Computed properties of Ta3Re7 (P3m1)

This crystal was modelled from Mo3Re7 (P3m1; itself made from Re by substitution) by replacing Mo by Ta.

Structure relaxed by PBEsol in the program VASP. Relaxed separately: the machine-learned potential MACE-MPA-0.

Computing times, on virtual CPUs of a shared Intel Xeon server
Method | k-points | One run
PBEsol (VASP) | 14×14×2 | not given
TPSS (Quantum ESPRESSO) | 14×14×2 | 3 min on 12 CPUs
MACE-MPA-0 | n/a | under 1 s on 1 CPU
One run is the wall time to compute the 10-atom cell from scratch, at fixed geometry with those k-points, plus any analysis of its bands, orbitals and charges, which differs between methods.

A machine-learned potential finds that this structure, once disturbed, distorts and gains at least 137 meV per atom. The density of states is a broadened average over interpolated bands, and can be 20% or more from the value at the Fermi level itself. A review of the runs doubts the density of states, as the average over energy may be far from the value at the Fermi level itself, and can even change the other way. A review of the runs doubts the density of states from PBEsol (VASP) and TPSS (Quantum ESPRESSO), as the k-mesh, or the interpolation on it, may be too coarse.

Trigonal, P3m1 (No. 156), with a = 2.774 Å, c = 23.346 Å
Ta 1b (1/3, 2/3, 0.0408), 1b (1/3, 2/3, 0.2487), 1c (2/3, 1/3, 0.3607)
Re 1c (2/3, 1/3, 0.1448), 1b (1/3, 2/3, 0.4659), 1c (2/3, 1/3, 0.5570), 1b (1/3, 2/3, 0.6548), 1c (2/3, 1/3, 0.7468), 1b (1/3, 2/3, 0.8447), 1c (2/3, 1/3, 0.9358)

At 0 K, MACE-MPA-0 finds it unstable, with imaginary vibration at the zone centre (down to 65i cm⁻¹). In PBEsol it is unstable against its elements.

Property | PBEsol | MACE-MPA-0
Formation energy (eV/atom) | 0.137 | 0.115
Volume per atom (Å³) | 15.55 | 16.12
Density of states at E_F (states/eV per atom) | 0.92 | n/a

It has no band gap in PBEsol, and the states at the Fermi level are mainly Re d and Ta d.

A sample of this composition has been made, with a cell that fits I-43m (Kushwaha et al., 2024).